Orthorhombic RbKNb2O6 from first principles

This crystal was built from KNbO3 (Amm2) by relaxing it anew from a structure of space group P4mm, then making a 2 + 2 superlattice of K and Rb (110) planes.

How was it computed?
The geometry is from PBE (Quantum ESPRESSO, 45 Ry cutoff) under symmetry constraints. Single-point runs followed with the hybrid HSE06@PBE (GPAW). Values from the machine-learned potential MACE-MPA-0 follow a separate relaxation.

Computing times, on virtual CPUs of a shared server
Method | k-points | One run
PBE (Quantum ESPRESSO) | 5×4×2 | 4.6 min on 8 CPUs
HSE06@PBE (GPAW) | 3×2×1 | not given
MACE-MPA-0 | n/a | 1 s on 1 CPU
One run is the wall time to compute the 20-atom cell from scratch, at fixed geometry with those k-points, plus any analysis of its bands, orbitals and charges, which differs between methods.

The cell's proportions changed by 36% as it relaxed.

Where are the atoms?
The crystal is orthorhombic (Pma2). Its primitive cell in extended XYZ format, in Å:
20
Lattice="5.508 0 0 0 5.4445 0 0 0 10.8716" pbc="T T T"
O 0.117 4.083 1.359
O 0.273 4.083 6.795
O 0.201 1.361 4.087
O 0.201 1.362 9.502
O 0.117 1.361 1.359
O 0.273 1.361 6.795
O 0.201 4.084 4.087
O 0.201 4.083 9.502
O 3.388 0 10.786
O 3.436 0 5.509
O 3.388 2.722 2.803
O 3.436 2.722 8.081
Rb 2.4 2.722 10.866
Rb 2.4 0 2.723
K 2.33 2.722 5.45
K 2.33 0 8.14
Nb 5.177 0 10.848
Nb 5.226 0 5.457
Nb 5.177 2.722 2.742
Nb 5.226 2.722 8.132

What does the calculation predict?
Property | PBE | HSE06@PBE | MACE-MPA-0
Band gap (eV) | 1.66 | 3.60 | n/a
Formation energy (eV/atom) | −2.516 | n/a | −2.558
Volume per atom (Å³) | 16.30 | n/a | 16.73
Bulk modulus (GPa) | n/a | n/a | 42

In PBE the gap is direct in this ordered cell; the valence edge is mainly O p; the conduction edge is mainly Nb d.

What is known of its stability?
At 0 K, MACE-MPA-0 finds no imaginary vibration in a supercell of 80 atoms.